Relaxed structures from a DFT study of 3C-SiC (F-43m) with As on 6.25% of the C sites (3.0×10²¹ cm⁻³); periodic array of neutral dopants, at the undoped r2SCAN lattice

They can include metastable forms, forms that only their symmetry keeps from distorting, and reference structures, such as a clean host or a free molecule. Many lattices were held, and may come from another functional.

A doped cell (Si16C15As), relaxed in r2SCAN on the undoped crystal's lattice:
{"group": "I-43m", "cell": {"a": 8.713}, "sites": [["As", "2a", 0, 0, 0], ["C", "6b", 0, 0, 0.5], ["C", "24g", 0.0002, 0.2545, 0.2545], ["Si", "8c", 0.1456, 0.1456, 0.8544], ["Si", "24g", 0.1227, 0.1227, 0.3753]]}
